Relaxed structures: Ga2AlP3

A uniaxial stress strained Ga2AlP3 along [1-100]. Positive strain is tensile. Indices refer to the conventional cell of the ordered crystal (P3m1). On the cubic axes of the simpler crystal in which Al and Ga aren't told apart, [1-100] is of the type <211>. The atoms and the rest of the lattice relaxed, so that the only stress is the imposed one.

Ga2AlP3 (P3m1), -2.4% uniaxial strain along [1-100], relaxed in PBEsol (ABINIT):
{"group": "Cm", "cell": {"a": 6.521, "b": 3.889, "c": 9.482, "beta": 90.61}, "sites": [["Al", "2a", 0.1653, 0.5, 0.3337], ["Ga", "2a", 0.3318, 0, 0.6679], ["Ga", "2a", 0.499, 0.5, 0.9999], ["P", "2a", 0.0015, 0, 0.2488], ["P", "2a", 0.1676, 0.5, 0.5835], ["P", "2a", 0.3348, 0, 0.9161]]}

Ga2AlP3 (P3m1), -1.2% uniaxial strain along [1-100], relaxed in PBEsol (ABINIT):
{"group": "Cm", "cell": {"a": 6.601, "b": 3.873, "c": 9.464, "beta": 90.29}, "sites": [["Al", "2a", 0.166, 0.5, 0.3334], ["Ga", "2a", 0.3326, 0, 0.6676], ["Ga", "2a", 0.4995, 0.5, 0.9996], ["P", "2a", 0.0007, 0, 0.2492], ["P", "2a", 0.1671, 0.5, 0.5837], ["P", "2a", 0.334, 0, 0.9164]]}

Ga2AlP3 (P3m1), +1.2% uniaxial strain along [1-100], relaxed in PBEsol (ABINIT):
{"group": "Cm", "cell": {"a": 6.761, "b": 3.843, "c": 9.426, "beta": 90.27}, "sites": [["Al", "2a", 0.3328, 0, 0.3328], ["Ga", "2a", 0.166, 0.5, 0.6669], ["Ga", "2a", 0.4995, 0.5, 0.9991], ["P", "2a", 0.0007, 0, 0.25], ["P", "2a", 0.1672, 0.5, 0.9169], ["P", "2a", 0.3338, 0, 0.5842]]}

Ga2AlP3 (P3m1), +2.4% uniaxial strain along [1-100], relaxed in PBEsol (ABINIT):
{"group": "Cm", "cell": {"a": 6.842, "b": 3.83, "c": 9.405, "beta": 90.52}, "sites": [["Al", "2a", 0.3322, 0, 0.3325], ["Ga", "2a", 0.1655, 0.5, 0.6666], ["Ga", "2a", 0.4991, 0.5, 0.9989], ["P", "2a", 0.0013, 0, 0.2504], ["P", "2a", 0.1678, 0.5, 0.9172], ["P", "2a", 0.3342, 0, 0.5844]]}

Ga2AlP3 (P3m1), +2.4% uniaxial strain along [1-100], other dimensions held, relaxed in PBEsol (ABINIT):
{"group": "Cm", "cell": {"a": 6.842, "b": 3.857, "c": 9.445, "beta": 90.0}, "sites": [["Al", "2a", 0.3322, 0, 0.6675], ["Ga", "2a", 0.1658, 0.5, 0.3333], ["Ga", "2a", 0.499, 0.5, 0.001], ["P", "2a", 0.0011, 0, 0.7497], ["P", "2a", 0.1675, 0.5, 0.0829], ["P", "2a", 0.3344, 0, 0.4156]]}
